Computed properties of K2MgH2F2 (I4/mmm)

The starting structure is that of K2MgH4 (I4/mmm), with half of the H replaced by F in one ordered arrangement.

How was it computed?
We optimised the atoms and lattice with plane-wave PBEsol in VASP, keeping the symmetry. We then ran the hybrid HSE06@PBE (GPAW) and SCAN (GPAW) on the result. For comparison we relaxed it with the machine-learned potential SevenNet-l3i5.

Computing times, on virtual CPUs of a shared server
Method | k-points | One run
PBEsol (VASP) | 6×6×6 | not given
SCAN (GPAW) | 6×6×6 | 6.1 min on 2 CPUs
HSE06@PBE (GPAW) | 4×4×4 | 4.3 min on 2 CPUs
SevenNet-l3i5 | n/a | under 1 s on 1 CPU
One run is the wall time to compute the 7-atom cell from scratch, at fixed geometry with those k-points, plus any analysis of its bands, orbitals and charges, which differs between methods.

In PBEsol, the conduction edge lies off the points of symmetry and was only roughly located, which at times puts the electron mass 10% or more off.

Where are the atoms?
data_K2MgH2F2
_symmetry_space_group_name_H-M 'I4/mmm'
_symmetry_Int_Tables_number 139
_cell_length_a 4.023
_cell_length_b 4.023
_cell_length_c 13.314
_cell_angle_alpha 90
_cell_angle_beta 90
_cell_angle_gamma 90
loop_
_atom_site_label
_atom_site_fract_x
_atom_site_fract_y
_atom_site_fract_z
H1 0 0 0.1501
F1 0 0.5 0
Mg1 0 0 0
K1 0 0 0.3564

Mg has 4 F at 2.01 and 2 H at 2.00 Å.

What does the calculation predict?
Band gap (eV): PBEsol gives 4.54, HSE06@PBE gives 5.95, SCAN gives 5.22
Formation energy (eV/atom): PBEsol gives −1.712, SevenNet-l3i5 gives −1.709
Volume per atom (Å³): PBEsol gives 15.39, SevenNet-l3i5 gives 16.81
Mean static permittivity: PBEsol gives 7.0
Bulk modulus (GPa): PBEsol gives 34, SevenNet-l3i5 gives 24
Harmonic-mean electron mass (m_e): PBEsol gives 0.682, SCAN gives 0.713
Mean electronic permittivity: PBEsol gives 2.52
Shear modulus (GPa): PBEsol gives 22, SevenNet-l3i5 gives 21
Debye temperature from elasticity (K): PBEsol gives 417, SevenNet-l3i5 gives 409

In PBEsol the gap is indirect; the valence edge is mainly H s.

What is known of its stability?
At 0 K, PBEsol finds no imaginary vibration at the zone centre.